Crystal record: CoCu2Al (Immm)

The starting structure is that of Cu (Fm-3m), with 1/4 of the Cu replaced by Al and 1/4 of the Cu replaced by Co in one ordered arrangement.

Method
PBEsol: plane-wave DFT (VASP), gave the structure
PET-OMat-S: machine-learned potential, relaxed for itself

Computing times, on virtual CPUs of a shared server
Method | k-points | One run
PBEsol (VASP) | 15×15×15 | 4.1 min on 4 CPUs
PET-OMat-S | n/a | under 1 s on 1 CPU
One run is the wall time to compute the 4-atom cell from scratch, at fixed geometry with those k-points, plus any analysis of its bands, orbitals and charges, which differs between methods.

A machine-learned potential finds that this structure, once disturbed, distorts and gains at least 12 meV per atom. The density of states is a broadened average over interpolated bands, and can be 20% or more from the value at the Fermi level itself. The properties listed below are for a state with no moment on Co. The Fermi velocity is from interpolated bands, which at times puts it 10 to 20% too low. The k-mesh alone can make changes of about 3% in the density of states, so its trend here is hardly resolved.

Properties
Formation energy (eV/atom): PBEsol gives −0.137, PET-OMat-S gives −0.134
Volume per atom (Å³): PBEsol gives 11.53, PET-OMat-S gives 11.92
Bulk modulus (GPa): PET-OMat-S gives 150
Density of states at E_F (states/eV per atom): PBEsol gives 0.68
Mean Fermi velocity (10⁵ m/s): PBEsol gives 3.4

It has no band gap in PBEsol, and the states at the Fermi level are mainly Co d. The force field EAM disagrees on the volume per atom, giving 12.85 Å³.

Stability
At 0 K, PET-OMat-S finds it unstable, with imaginary vibration at the zone centre (down to 39i cm⁻¹).

Structure
The crystal is orthorhombic (Immm). Its primitive cell in fractional coordinates:
a, b, c = 4.81, 4.81, 3.992 Å; α, β, γ = 114.51°, 114.51°, 33.65°
Al 0.5 0.5 0
Co 0 0 0.5
Cu 0.7479 0.7479 0.7479
Cu 0.2521 0.2521 0.2521